Relaxed structures: LaY2In3

In LaY2In3, every Y atom was replaced by Sc, Gd, Er or Lu. Each began in the structure of LaY2In3, and the atoms and the lattice relaxed within its symmetry.

LaY2In3 (P4/mmm), relaxed in WC (Quantum ESPRESSO):
{"group": "P4/mmm", "cell": {"a": 3.755, "c": 11.433}, "sites": [["In", "1d", 0.5, 0.5, 0.5], ["In", "2h", 0.5, 0.5, 0.1835], ["La", "1a", 0, 0, 0], ["Y", "2g", 0, 0, 0.3407]]}

LaY2In3 (P4/mmm), relaxed in vdW-DF3-opt1 (Quantum ESPRESSO):
{"group": "P4/mmm", "cell": {"a": 3.757, "c": 11.428}, "sites": [["In", "1d", 0.5, 0.5, 0.5], ["In", "2h", 0.5, 0.5, 0.1838], ["La", "1a", 0, 0, 0], ["Y", "2g", 0, 0, 0.3408]]}

LaY2In3 (P4/mmm), relaxed in HSE06 (our DFT code):
{"group": "P4/mmm", "cell": {"a": 3.791, "c": 11.643}, "sites": [["In", "1d", 0.5, 0.5, 0.5], ["In", "2h", 0.5, 0.5, 0.1828], ["La", "1a", 0, 0, 0], ["Y", "2g", 0, 0, 0.3407]]}

LaSc2In3 (P4/mmm), relaxed in WC (Quantum ESPRESSO):
{"group": "P4/mmm", "cell": {"a": 3.601, "c": 11.174}, "sites": [["In", "1d", 0.5, 0.5, 0.5], ["In", "2h", 0.5, 0.5, 0.1979], ["La", "1a", 0, 0, 0], ["Sc", "2g", 0, 0, 0.3484]]}

LaSc2In3 (P4/mmm), relaxed in vdW-DF3-opt1 (Quantum ESPRESSO):
{"group": "P4/mmm", "cell": {"a": 3.599, "c": 11.167}, "sites": [["In", "1d", 0.5, 0.5, 0.5], ["In", "2h", 0.5, 0.5, 0.1985], ["La", "1a", 0, 0, 0], ["Sc", "2g", 0, 0, 0.3486]]}

LaGd2In3 (P4/mmm), spin-polarized, relaxed in r2SCAN (our DFT code):
{"group": "P4/mmm", "cell": {"a": 3.478, "c": 13.826}, "sites": [["Gd", "2g", 0, 0, 0.3377], ["In", "1d", 0.5, 0.5, 0.5], ["In", "2h", 0.5, 0.5, 0.1748], ["La", "1a", 0, 0, 0]]}

LaLu2In3 (P4/mmm), relaxed in r2SCAN (our DFT code):
{"group": "P4/mmm", "cell": {"a": 3.735, "c": 11.465}, "sites": [["In", "1d", 0.5, 0.5, 0.5], ["In", "2h", 0.5, 0.5, 0.1912], ["La", "1a", 0, 0, 0], ["Lu", "2g", 0, 0, 0.3448]]}

LaLu2In3 (P4/mmm), relaxed in HSE06 (our DFT code):
{"group": "P4/mmm", "cell": {"a": 3.748, "c": 11.545}, "sites": [["In", "1d", 0.5, 0.5, 0.5], ["In", "2h", 0.5, 0.5, 0.1882], ["La", "1a", 0, 0, 0], ["Lu", "2g", 0, 0, 0.343]]}

LaSc2In3 (P4/mmm), held on the lattice of LaY2In3, relaxed in PBEsol (our DFT code):
{"group": "P4/mmm", "cell": {"a": 3.749, "c": 11.422}, "sites": [["In", "1d", 0.5, 0.5, 0.5], ["In", "2h", 0.5, 0.5, 0.1988], ["La", "1a", 0, 0, 0], ["Sc", "2g", 0, 0, 0.3497]]}

LaSc2In3 (P4/mmm), held on the lattice of LaY2In3, relaxed in r2SCAN (our DFT code):
{"group": "P4/mmm", "cell": {"a": 3.807, "c": 11.559}, "sites": [["In", "1d", 0.5, 0.5, 0.5], ["In", "2h", 0.5, 0.5, 0.2002], ["La", "1a", 0, 0, 0], ["Sc", "2g", 0, 0, 0.3504]]}
